Relaxed structures: Ta2Ni

In Ta2Ni, one Ni atom in 8 was replaced by Mn, Co or Zn. All runs used one cell of 24 atoms, in which the atoms and the lattice relaxed.

Mn substituting for Ni in Ta2Ni (I4/mcm), 1 in 8, relaxed in PBEsol:
{"group": "I422", "cell": {"a": 8.684, "c": 9.697}, "sites": [["Mn", "2a", 0, 0, 0], ["Ni", "2b", 0, 0, 0.5], ["Ni", "4c", 0, 0.5, 0], ["Ni", "4d", 0, 0.5, 0.25], ["Ni", "4e", 0, 0, 0.2512], ["Ta", "16k", 0.0901, 0.2496, 0.3745], ["Ta", "16k", 0.0911, 0.2489, 0.8752]]}

Mn substituting for Ni in Ta2Ni (I4/mcm), 1 in 8, relaxed in r2SCAN:
{"group": "I422", "cell": {"a": 8.721, "c": 9.768}, "sites": [["Mn", "2a", 0, 0, 0], ["Ni", "2b", 0, 0, 0.5], ["Ni", "4c", 0, 0.5, 0], ["Ni", "4d", 0, 0.5, 0.25], ["Ni", "4e", 0, 0, 0.252], ["Ta", "16k", 0.09, 0.2498, 0.3747], ["Ta", "16k", 0.0906, 0.2485, 0.8751]]}

Co substituting for Ni in Ta2Ni (I4/mcm), 1 in 8, relaxed in PBEsol:
{"group": "I422", "cell": {"a": 8.695, "c": 9.649}, "sites": [["Co", "2a", 0, 0, 0], ["Ni", "2b", 0, 0, 0.5], ["Ni", "4c", 0, 0.5, 0], ["Ni", "4d", 0, 0.5, 0.25], ["Ni", "4e", 0, 0, 0.2505], ["Ta", "16k", 0.0908, 0.2486, 0.8752], ["Ta", "16k", 0.0911, 0.25, 0.3751]]}

Co substituting for Ni in Ta2Ni (I4/mcm), 1 in 8, relaxed in r2SCAN:
{"group": "I422", "cell": {"a": 8.733, "c": 9.716}, "sites": [["Co", "2a", 0, 0, 0], ["Ni", "2b", 0, 0, 0.5], ["Ni", "4c", 0, 0.5, 0], ["Ni", "4d", 0, 0.5, 0.25], ["Ni", "4e", 0, 0, 0.2508], ["Ta", "16k", 0.0904, 0.2484, 0.8752], ["Ta", "16k", 0.0908, 0.2501, 0.3751]]}

Zn substituting for Ni in Ta2Ni (I4/mcm), 1 in 8, relaxed in PBEsol:
{"group": "I422", "cell": {"a": 8.75, "c": 9.617}, "sites": [["Ni", "2b", 0, 0, 0.5], ["Ni", "4c", 0, 0.5, 0], ["Ni", "4d", 0, 0.5, 0.25], ["Ni", "4e", 0, 0, 0.2524], ["Ta", "16k", 0.0916, 0.254, 0.8729], ["Ta", "16k", 0.092, 0.2504, 0.3753], ["Zn", "2a", 0, 0, 0]]}

Zn substituting for Ni in Ta2Ni (I4/mcm), 1 in 8, relaxed in r2SCAN:
{"group": "I422", "cell": {"a": 8.789, "c": 9.684}, "sites": [["Ni", "2b", 0, 0, 0.5], ["Ni", "4c", 0, 0.5, 0], ["Ni", "4d", 0, 0.5, 0.25], ["Ni", "4e", 0, 0, 0.2526], ["Ta", "16k", 0.0913, 0.2541, 0.8728], ["Ta", "16k", 0.0918, 0.2504, 0.3754], ["Zn", "2a", 0, 0, 0]]}
